Relaxed structures: Sr2HfTiO6

A uniaxial stress strained Sr2HfTiO6 along [010]. Positive strain is tensile. Indices refer to the conventional cell of the ordered crystal (Amm2). On the cubic axes of the simpler crystal in which Ti and Hf aren't told apart, [010] is of the type <110>. The atoms and the rest of the lattice relaxed, so that the only stress is the imposed one.

Sr2HfTiO6 (Amm2), -1.5% uniaxial strain along [010], relaxed in PBEsol (VASP):
{"group": "Amm2", "cell": {"a": 7.945, "b": 5.61, "c": 5.765}, "sites": [["Hf", "2a", 0, 0, 0.4957], ["O", "4c", 0.26, 0, 0.4798], ["O", "4d", 0, 0.2444, 0.2355], ["O", "4e", 0.5, 0.2476, 0.7373], ["Sr", "4c", 0.2605, 0, 0.0182], ["Ti", "2b", 0.5, 0, 0.5226]]}

Sr2HfTiO6 (Amm2), -3% uniaxial strain along [010], relaxed in PBEsol (VASP):
{"group": "Amm2", "cell": {"a": 7.969, "b": 5.525, "c": 5.795}, "sites": [["Hf", "2a", 0, 0, 0.4954], ["O", "4c", 0.2599, 0, 0.4804], ["O", "4d", 0, 0.2441, 0.2353], ["O", "4e", 0.5, 0.2491, 0.7367], ["Sr", "4c", 0.2604, 0, 0.0191], ["Ti", "2b", 0.5, 0, 0.5214]]}

Sr2HfTiO6 (Amm2), -4.5% uniaxial strain along [010], relaxed in PBEsol (VASP):
{"group": "Amm2", "cell": {"a": 7.993, "b": 5.439, "c": 5.83}, "sites": [["Hf", "2a", 0, 0, 0.495], ["O", "4c", 0.2598, 0, 0.4805], ["O", "4d", 0, 0.2439, 0.2351], ["O", "4e", 0.5, 0.2497, 0.236], ["Sr", "4c", 0.2603, 0, 0.0206], ["Ti", "2b", 0.5, 0, 0.5204]]}

Sr2HfTiO6 (Amm2), -4.5% uniaxial strain along [010], other dimensions held, relaxed in PBEsol (VASP):
{"group": "Amm2", "cell": {"a": 7.92, "b": 5.439, "c": 5.738}, "sites": [["Hf", "2a", 0, 0, 0.4955], ["O", "4c", 0.2597, 0, 0.4831], ["O", "4d", 0, 0.2446, 0.237], ["O", "4e", 0.5, 0.25, 0.7401], ["Sr", "4c", 0.2604, 0, 0.0134], ["Ti", "2b", 0.5, 0, 0.5172]]}
